Tetragonal BaAu2Bi4 from first principles

The starting structure is a calculated one from the Alexandria database (agm006029016).

r2SCAN: meta-GGA DFT (VASP), gave the structure
PBEsol: plane-wave DFT (VASP), relaxed for itself
MACE-MPA-0: machine-learned potential, relaxed for itself

Computing times, on virtual CPUs of a shared Intel Xeon server
Method | k-points | One run
r2SCAN (VASP) | 3×3×7 | 4.6 min on 4 CPUs
PBEsol (VASP) | 3×3×7 | 4.1 min on 2 CPUs
rMGGAC (VASP) | 3×3×7 | 4.5 min on 12 CPUs
MACE-MPA-0 | n/a | under 1 s on 1 CPU
One run is the wall time to compute the 14-atom cell from scratch, at fixed geometry with those k-points, plus any analysis of its bands, orbitals and charges, which differs between methods.

The density of states is a broadened average over interpolated bands, and can be 20% or more from the value at the Fermi level itself.

Property | r2SCAN | PBEsol | MACE-MPA-0
Formation energy (eV/atom) | −0.337 | −0.349 | −0.341
Bulk modulus (GPa) | n/a | 61 | 49
Density of states within 0.4 eV of E_F (states/eV per atom) | 0.43 | 0.46 | n/a
Shear modulus (GPa) | n/a | 13 | 13

At 0 K, PBEsol finds no imaginary vibration at the zone centre.

data_BaAu2Bi4
_symmetry_space_group_name_H-M 'P42/mnm'
_symmetry_Int_Tables_number 136
_cell_length_a 9.521
_cell_length_b 9.521
_cell_length_c 4.639
_cell_angle_alpha 90
_cell_angle_beta 90
_cell_angle_gamma 90
loop_
_atom_site_label
_atom_site_fract_x
_atom_site_fract_y
_atom_site_fract_z
Ba1 0 0 0
Au1 0.289 0.289 0
Bi1 0.1869 0.5825 0